Monoclinic In3GaS4Te2 from first principles

This crystal was built from Ga2S2Te (I41md) by replacing 75% of the Ga by In in an ordered pattern.

Method
The DFT code relaxed the cell in r2SCAN, with the DFT code's soft PAW datasets, plane waves to 500 eV, Gaussian smearing of 0.02 eV. That geometry also served for the hybrid HSE06. A copy was also relaxed with PBEsol.

Computing times, on virtual CPUs of a shared AMD EPYC server
Method | k-points | One run
r2SCAN | 5×5×5 | 3.1 min on 1 CPU
PBEsol | 5×5×5 | 1.8 min on 1 CPU
HSE06 | 3×3×3 | 74 s on 2 CPUs
One run is the wall time to compute the 10-atom cell from scratch, at fixed geometry with those k-points, plus any analysis of its bands, orbitals and charges, which differs between methods.

Spin-orbit coupling is left out of the properties listed below, though the crystal holds Te. The formation energy's elemental references include the S8 molecule.

Structure
data_In3GaS4Te2
_symmetry_space_group_name_H-M 'Cm'
_symmetry_Int_Tables_number 8
_cell_length_a 12.848
_cell_length_b 7.612
_cell_length_c 7.43
_cell_angle_alpha 90
_cell_angle_beta 122.42
_cell_angle_gamma 90
loop_
_atom_site_label
_atom_site_fract_x
_atom_site_fract_y
_atom_site_fract_z
S1 0.2749 0.233 0.7849
S2 0.0357 0 0.7976
S3 0.02 0 0.2738
In1 0.0028 0.2299 0.0119
Ga1 0.2453 0 0.9588
In2 0.2479 0 0.5169
Te1 0.4005 0 0.3669
Te2 0.6682 0 0.1656

Stability
At 0 K, r2SCAN finds no imaginary vibration at the zone centre.

Properties
Property | Method and value
Band gap (eV) | r2SCAN gives 2.05, HSE06 gives 2.51, PBEsol gives 1.56
Formation energy (eV/atom) | r2SCAN gives −0.674, PBEsol gives −0.488
Volume per atom (Å³) | r2SCAN gives 30.67, PBEsol gives 29.60
Mean static permittivity | r2SCAN gives 8.3, PBEsol gives 9.4
Bulk modulus (GPa) | PBEsol gives 19
Harmonic-mean electron mass (m_e) | r2SCAN gives 0.252, PBEsol gives 0.210